Relaxed structures: CdSnZn2Te4

Biaxial strain was applied to CdSnZn2Te4 in the (010) plane. Positive strain is tensile. Indices refer to the conventional cell of the ordered crystal (C2/m). On the hexagonal axes of the simpler crystal in which Cd and Sn aren't told apart, (010) is of the type {11-20}. The atoms and the rest of the lattice relaxed, so that the only stress is the imposed one.

CdSnZn2Te4 (C2/m), relaxed in HSE06:
{"group": "C2/m", "cell": {"a": 14.064, "b": 4.218, "c": 7.264, "beta": 100.12}, "sites": [["Cd", "2d", 0, 0.5, 0.5], ["Sn", "2a", 0, 0, 0], ["Te", "4i", 0.1348, 0, 0.3844], ["Te", "4i", 0.1365, 0.5, 0.8731], ["Zn", "4i", 0.2427, 0.5, 0.2494]]}

CdSnZn2Te4 (C2/m), relaxed in HISS:
{"group": "C2/m", "cell": {"a": 14.034, "b": 4.211, "c": 7.243, "beta": 100.18}, "sites": [["Cd", "2d", 0, 0.5, 0.5], ["Sn", "2a", 0, 0, 0], ["Te", "4i", 0.1348, 0, 0.3845], ["Te", "4i", 0.1364, 0.5, 0.8731], ["Zn", "4i", 0.2429, 0.5, 0.2496]]}

CdSnZn2Te4 (C2/m), +1% biaxial strain in the (010) plane, relaxed in r2SCAN:
{"group": "C2/m", "cell": {"a": 14.207, "b": 4.182, "c": 7.333, "beta": 100.01}, "sites": [["Cd", "2d", 0, 0.5, 0.5], ["Sn", "2a", 0, 0, 0], ["Te", "4i", 0.1349, 0, 0.3815], ["Te", "4i", 0.1366, 0.5, 0.8717], ["Zn", "4i", 0.2423, 0.5, 0.2489]]}

CdSnZn2Te4 (C2/m), +1% biaxial strain in the (010) plane, relaxed in PBEsol:
{"group": "C2/m", "cell": {"a": 14.024, "b": 4.127, "c": 7.243, "beta": 99.92}, "sites": [["Cd", "2d", 0, 0.5, 0.5], ["Sn", "2a", 0, 0, 0], ["Te", "4i", 0.1351, 0, 0.3829], ["Te", "4i", 0.1375, 0.5, 0.8717], ["Zn", "4i", 0.2421, 0.5, 0.2483]]}

CdSnZn2Te4 (C2/m), +1% biaxial strain in the (010) plane, relaxed in HSE06:
{"group": "C2/m", "cell": {"a": 14.205, "b": 4.181, "c": 7.337, "beta": 100.12}, "sites": [["Cd", "2d", 0, 0.5, 0.5], ["Sn", "2a", 0, 0, 0], ["Te", "4i", 0.135, 0, 0.3818], ["Te", "4i", 0.1364, 0.5, 0.8706], ["Zn", "4i", 0.2427, 0.5, 0.2492]]}

CdSnZn2Te4 (C2/m), +2% biaxial strain in the (010) plane, relaxed in r2SCAN:
{"group": "C2/m", "cell": {"a": 14.347, "b": 4.149, "c": 7.406, "beta": 100.01}, "sites": [["Cd", "2d", 0, 0.5, 0.5], ["Sn", "2a", 0, 0, 0], ["Te", "4i", 0.1351, 0, 0.3786], ["Te", "4i", 0.1364, 0.5, 0.8688], ["Zn", "4i", 0.2421, 0.5, 0.2482]]}

CdSnZn2Te4 (C2/m), +2% biaxial strain in the (010) plane, relaxed in PBEsol:
{"group": "C2/m", "cell": {"a": 14.163, "b": 4.094, "c": 7.315, "beta": 99.92}, "sites": [["Cd", "2d", 0, 0.5, 0.5], ["Sn", "2a", 0, 0, 0], ["Te", "4i", 0.1353, 0, 0.3808], ["Te", "4i", 0.1374, 0.5, 0.8698], ["Zn", "4i", 0.2419, 0.5, 0.2475]]}

CdSnZn2Te4 (C2/m), +2% biaxial strain in the (010) plane, relaxed in HSE06:
{"group": "C2/m", "cell": {"a": 14.346, "b": 4.147, "c": 7.41, "beta": 100.12}, "sites": [["Cd", "2d", 0, 0.5, 0.5], ["Sn", "2a", 0, 0, 0], ["Te", "4i", 0.1353, 0, 0.3787], ["Te", "4i", 0.1361, 0.5, 0.8676], ["Zn", "4i", 0.2428, 0.5, 0.2491]]}

CdSnZn2Te4 (C2/m), +3% biaxial strain in the (010) plane, relaxed in r2SCAN:
{"group": "C2/m", "cell": {"a": 14.488, "b": 4.12, "c": 7.479, "beta": 100.01}, "sites": [["Cd", "2d", 0, 0.5, 0.5], ["Sn", "2a", 0, 0, 0], ["Te", "4i", 0.1354, 0, 0.3754], ["Te", "4i", 0.1362, 0.5, 0.8657], ["Zn", "4i", 0.2416, 0.5, 0.2469]]}

CdSnZn2Te4 (C2/m), +3% biaxial strain in the (010) plane, relaxed in PBEsol:
{"group": "C2/m", "cell": {"a": 14.302, "b": 4.063, "c": 7.386, "beta": 99.92}, "sites": [["Cd", "2d", 0, 0.5, 0.5], ["Sn", "2a", 0, 0, 0], ["Te", "4i", 0.1354, 0, 0.3784], ["Te", "4i", 0.1373, 0.5, 0.8677], ["Zn", "4i", 0.2415, 0.5, 0.2462]]}

CdSnZn2Te4 (C2/m), +3% biaxial strain in the (010) plane, relaxed in HSE06:
{"group": "C2/m", "cell": {"a": 14.486, "b": 4.115, "c": 7.482, "beta": 100.12}, "sites": [["Cd", "2d", 0, 0.5, 0.5], ["Sn", "2a", 0, 0, 0], ["Te", "4i", 0.1353, 0.5, 0.8628], ["Te", "4i", 0.1359, 0, 0.3743], ["Zn", "4i", 0.2449, 0.5, 0.2526]]}

CdSnZn2Te4 (C2/m), +3% biaxial strain in the (010) plane, relaxed in HISS (doubtful: this method may have relaxed the cell to another structure than the given one):
{"group": "C2/m", "cell": {"a": 14.454, "b": 4.128, "c": 7.461, "beta": 100.16}, "sites": [["Cd", "2d", 0, 0.5, 0.5], ["Sn", "2a", 0, 0, 0], ["Te", "4i", 0.1295, 0.5, 0.8431], ["Te", "4i", 0.14, 0, 0.3594], ["Zn", "4i", 0.2415, 0, 0.715]]}

CdSnZn2Te4 (C2/m), +3% biaxial strain in the (010) plane, other dimensions held, relaxed in r2SCAN:
{"group": "C2/m", "cell": {"a": 14.488, "b": 4.218, "c": 7.479, "beta": 100.01}, "sites": [["Cd", "2d", 0, 0.5, 0.5], ["Sn", "2a", 0, 0, 0], ["Te", "4i", 0.1353, 0, 0.3779], ["Te", "4i", 0.136, 0.5, 0.8688], ["Zn", "4i", 0.2405, 0.5, 0.2473]]}

CdSnZn2Te4 (C2/m), +3% biaxial strain in the (010) plane, other dimensions held, relaxed in PBEsol:
{"group": "C2/m", "cell": {"a": 14.302, "b": 4.163, "c": 7.386, "beta": 99.92}, "sites": [["Cd", "2d", 0, 0.5, 0.5], ["Sn", "2a", 0, 0, 0], ["Te", "4i", 0.1353, 0, 0.3803], ["Te", "4i", 0.1371, 0.5, 0.87], ["Zn", "4i", 0.2411, 0.5, 0.2472]]}

CdSnZn2Te4 (C2/m), +3% biaxial strain in the (010) plane, other dimensions held, relaxed in HSE06:
{"group": "C2/m", "cell": {"a": 14.486, "b": 4.218, "c": 7.482, "beta": 100.12}, "sites": [["Cd", "2d", 0, 0.5, 0.5], ["Sn", "2a", 0, 0, 0], ["Te", "4i", 0.1356, 0.5, 0.8663], ["Te", "4i", 0.1357, 0, 0.3776], ["Zn", "4i", 0.2429, 0.5, 0.2505]]}
